Crystal record: Pd3IrGeSi3 (R3)

Pd3IrGeSi3 was built from Co3NiGeSi3 (R3; itself made from CoSi by substitution) by replacing Ni by Ir, then replacing Co by Pd.

Method
Structure relaxed by r2SCAN in our DFT code. Relaxed separately: PBEsol (our DFT code), the machine-learned potential PET-OMat-S and rev-vdW-DF2 (VASP).

Computing times, on virtual CPUs of a shared AMD EPYC server
Method | k-points | One run
r2SCAN (our DFT code) | 9×9×9 | 2.3 min on 1 CPU
PBEsol (our DFT code) | 9×9×9 | 79 s on 1 CPU
rev-vdW-DF2 (VASP) | 9×9×9 | not given
r2SCAN+rVV10 (our DFT code) | 9×9×9 | 74 s on 1 CPU
PET-OMat-S | n/a | under 1 s on 1 CPU
One run is the wall time to compute the 8-atom cell from scratch, at fixed geometry with those k-points, plus any analysis of its bands, orbitals and charges, which differs between methods.

The density of states is a broadened average over interpolated bands, and can be 20% or more from the value at the Fermi level itself.

Structure
The crystal is trigonal (R3). Its primitive cell in fractional coordinates:
a, b, c = 4.845, 4.845, 4.845 Å; α, β, γ = 90.07°, 90.07°, 90.07°
Si 0.8409 0.1621 0.3367
Si 0.1621 0.3367 0.8409
Si 0.3367 0.8409 0.1621
Pd 0.1645 0.8389 0.6749
Pd 0.8389 0.6749 0.1645
Pd 0.6749 0.1645 0.8389
Ir 0.3292 0.3292 0.3292
Ge 0.6529 0.6529 0.6529

Properties
Property | r2SCAN | PBEsol | PET-OMat-S | rev-vdW-DF2
Formation energy (eV/atom) | −0.334 | −0.462 | −0.376 | −0.375
Volume per atom (Å³) | 14.22 | 14.04 | 14.70 | 14.50
Bulk modulus (GPa) | n/a | n/a | 145 | n/a
Density of states at E_F (states/eV per atom) | 0.32 | 0.35 | n/a | 0.37
Highest phonon at Γ (cm⁻¹) | 277 | 285 | 261 | n/a

It has no band gap in r2SCAN.

Stability
At 0 K, r2SCAN finds no imaginary vibration at the zone centre.